Relaxed structures: Ga2AlInO6

One point defect at a time was put into Ga2AlInO6: Al-on-In antisite; H interstitial. The perfect cell has 40 atoms. Its lattice was held, and the atoms relaxed.

A neutral H interstitial in Ga2AlInO6 (R3), 40-atom cell, relaxed in PBEsol (VASP):
41
Lattice="5.0885 2.9378 -4.4931 5.0885 -2.9378 4.4931 0 -5.8756 -4.4931" pbc="T T T"
In 5.107 -2.96 -7.207
O 3.46 -2.861 -5.585
O 5.984 -1.6 -5.555
O 5.843 -4.421 -5.545
Ga 7.689 -4.347 -4.926
Ga 2.557 -4.439 -4.757
Ga 5.131 0.004 -4.82
Ga 5.098 -2.946 -4.263
O 9.053 -4.275 -3.377
O 6.778 -3.342 -3.373
O 4.537 -1.343 -3.351
O 4.2 1.152 -3.354
O 2.008 -5.752 -3.309
O 3.985 -4.202 -3.333
O 1.679 -3.246 -3.31
O 6.531 0.195 -3.346
O 7.079 -5.95 -3.162
In 7.625 -1.484 -2.817
In 5.017 -5.857 -2.664
In 2.563 -1.454 -2.688
H 7.403 -6.519 -2.407
Al 2.533 -4.371 -1.971
Al 7.659 -4.35 -1.971
Al 5.102 -0.015 -1.993
O 5.832 -7.33 -1.057
O 3.489 -5.727 -1.059
O 6.001 -4.526 -1.083
O 3.281 -2.907 -1.056
O 8.423 -2.907 -1.128
O 0.942 -1.365 -1.072
O 6.041 -1.408 -1.111
O 3.456 -0.118 -1.058
O 8.497 -0.11 -1.077
Ga 5.102 -2.951 -0.334
Ga 7.666 -1.554 0.076
Ga 2.569 -1.47 0.236
Ga 5.12 -5.886 0.271
O 6.555 -2.764 1.121
O 4.542 -4.278 1.153
O 4.232 -1.784 1.168
Al 5.098 -2.944 2.501
